Cu5Pb2O6 (P-31m)

Cu5Pb2O6 was built from Ag5Pb2O6 (P31m) by replacing Ag by Cu.

How was it computed?
VASP relaxed the cell in PBE, with PBE PAW potentials (O, Cu, Pb_d), a 520 eV cutoff, Gaussian smearing of 0.1 eV. A copy was also relaxed with the machine-learned potential SevenNet-0.

Computing times, on virtual CPUs of a shared server
Method | k-points | One run
PBE (VASP) | 6×6×5 | 3.4 min on 2 CPUs
SevenNet-0 | n/a | under 1 s on 1 CPU
One run is the wall time to compute the 13-atom cell from scratch, at fixed geometry with those k-points, plus any analysis of its bands, orbitals and charges, which differs between methods.

The density of states is a broadened average over interpolated bands, and can be 20% or more from the value at the Fermi level itself.

Where are the atoms?
The crystal is trigonal (P-31m). Its primitive cell in fractional coordinates:
a, b, c = 5.92, 5.92, 5.99 Å; α, β, γ = 90°, 90°, 120°
O 0 0.6706 0.2574
O 0.3294 0 0.7798
O 0.6706 0 0.2574
O 0.3294 0.3294 0.2574
O 0 0.3294 0.7798
O 0.6706 0.6706 0.7798
Cu 0.5 0 0.5186
Cu 0 0 0.2877
Cu 0.5 0.5 0.5186
Cu 0 0.5 0.5186
Cu 0 0 0.7495
Pb 0.3333 0.6667 0.0186
Pb 0.6667 0.3333 0.0186

What is known of its stability?
At 0 K, SevenNet-0 finds no imaginary vibration at the zone centre.

What does the calculation predict?
Property | PBE | SevenNet-0
Formation energy (eV/atom) | −0.614 | −0.631
Volume per atom (Å³) | 13.98 | 13.93
Bulk modulus (GPa) | n/a | 96
Density of states within 0.4 eV of E_F (states/eV per atom) | 0.57 | n/a

It has no band gap in PBE, and the states at the Fermi level are mainly Cu d and O p. Local-orbital LDA in the program SIESTA disagrees on the volume per atom, giving 12.83 Å³.